Relaxed structures: AlYO3

Biaxial strain was applied to AlYO3 in the (0001) plane. Positive strain is tensile. Indices refer to the conventional cell of the ordered crystal (P3m1). The atoms and the rest of the lattice relaxed, so that the only stress is the imposed one.

AlYO3 (P3m1), -1% biaxial strain in the (0001) plane, relaxed in PBEsol (VASP):
{"group": "P3m1", "cell": {"a": 3.283, "c": 6.306}, "sites": [["Al", "1c", "2/3", "1/3", 0.3244], ["O", "1a", 0, 0, 0.2898], ["O", "1b", "1/3", "2/3", 0.9714], ["O", "1c", "2/3", "1/3", 0.6063], ["Y", "1a", 0, 0, 0.8081]]}

AlYO3 (P3m1), +1% biaxial strain in the (0001) plane, relaxed in PBEsol (VASP):
{"group": "P3m1", "cell": {"a": 3.349, "c": 6.101}, "sites": [["Al", "1c", "2/3", "1/3", 0.3179], ["O", "1a", 0, 0, 0.2884], ["O", "1b", "1/3", "2/3", 0.9745], ["O", "1c", "2/3", "1/3", 0.6095], ["Y", "1a", 0, 0, 0.8097]]}

AlYO3 (P3m1), +2% biaxial strain in the (0001) plane, relaxed in PBEsol (VASP):
{"group": "P3m1", "cell": {"a": 3.382, "c": 6.0}, "sites": [["Al", "1c", "2/3", "1/3", 0.3147], ["O", "1a", 0, 0, 0.2877], ["O", "1b", "1/3", "2/3", 0.9761], ["O", "1c", "2/3", "1/3", 0.6112], ["Y", "1a", 0, 0, 0.8103]]}

AlYO3 (P3m1), +2% biaxial strain in the (0001) plane, other dimensions held, relaxed in PBEsol (VASP):
{"group": "P3m1", "cell": {"a": 3.382, "c": 6.204}, "sites": [["Al", "1c", "2/3", "1/3", 0.324], ["O", "1a", 0, 0, 0.2892], ["O", "1b", "1/3", "2/3", 0.967], ["O", "1c", "2/3", "1/3", 0.6098], ["Y", "1a", 0, 0, 0.81]]}
